Relaxed structures: ZnSe

In ZnSe, every Se atom was replaced by S or Te. Each began in the structure of ZnSe, and the atoms and the lattice relaxed within its symmetry.

ZnSe (R3m), relaxed in LDA (Quantum ESPRESSO):
{"group": "R3m", "cell": {"a": 3.929, "c": 29.009}, "sites": [["Se", "3a", 0, 0, 0.4722], ["Se", "3a", 0, 0, 0.6946], ["Se", "3a", 0, 0, 0.9168], ["Zn", "3a", 0, 0, 0.5554], ["Zn", "3a", 0, 0, 0.7776], ["Zn", "3a", 0, 0, 0]]}

ZnS (R3m), held on the lattice of ZnSe, relaxed in HSE06 (our DFT code):
{"group": "R3m", "cell": {"a": 4.028, "c": 29.69}, "sites": [["S", "3a", 0, 0, 0.0834], ["S", "3a", 0, 0, 0.3056], ["S", "3a", 0, 0, 0.5279], ["Zn", "3a", 0, 0, 0.2221], ["Zn", "3a", 0, 0, 0.4444], ["Zn", "3a", 0, 0, 0]]}

ZnS (R3m), held on the lattice of ZnSe, relaxed in LDA (CP2K):
{"group": "R3m", "cell": {"a": 3.946, "c": 29.137}, "sites": [["S", "3a", 0, 0, 0.0834], ["S", "3a", 0, 0, 0.3055], ["S", "3a", 0, 0, 0.5279], ["Zn", "3a", 0, 0, 0.2223], ["Zn", "3a", 0, 0, 0.4445], ["Zn", "3a", 0, 0, 0]]}
